Relaxed structures: FeCo3

Biaxial strain was applied to FeCo3 in the (100) plane. Positive strain is tensile. Indices refer to the conventional cell of the ordered crystal (P4/mmm). On the cubic axes of the simpler crystal in which Fe and Co aren't told apart, (100) is of the type {110}. The atoms and the rest of the lattice relaxed, so that the only stress is the imposed one.

FeCo3 (P4/mmm), -1% biaxial strain in the (100) plane, spin-polarized, relaxed in PBE (GPAW):
{"group": "Pmmm", "cell": {"a": 2.484, "b": 2.529, "c": 7.064}, "sites": [["Co", "1c", 0, 0, 0.5], ["Co", "2t", 0.5, 0.5, 0.2575], ["Fe", "1a", 0, 0, 0]]}

FeCo3 (P4/mmm), +1% biaxial strain in the (100) plane, spin-polarized, relaxed in PBE (GPAW):
{"group": "Pmmm", "cell": {"a": 2.491, "b": 2.534, "c": 7.207}, "sites": [["Co", "1c", 0, 0, 0.5], ["Co", "2t", 0.5, 0.5, 0.2582], ["Fe", "1a", 0, 0, 0]]}

FeCo3 (P4/mmm), +2% biaxial strain in the (100) plane, spin-polarized, relaxed in PBE (GPAW):
{"group": "Pmmm", "cell": {"a": 2.474, "b": 2.559, "c": 7.278}, "sites": [["Co", "1c", 0, 0, 0.5], ["Co", "2t", 0.5, 0.5, 0.2587], ["Fe", "1a", 0, 0, 0]]}

FeCo3 (P4/mmm), +2% biaxial strain in the (100) plane, other dimensions held, spin-polarized, relaxed in PBE (GPAW):
{"group": "Pmmm", "cell": {"a": 2.509, "b": 2.559, "c": 7.278}, "sites": [["Co", "1c", 0, 0, 0.5], ["Co", "2t", 0.5, 0.5, 0.2589], ["Fe", "1a", 0, 0, 0]]}
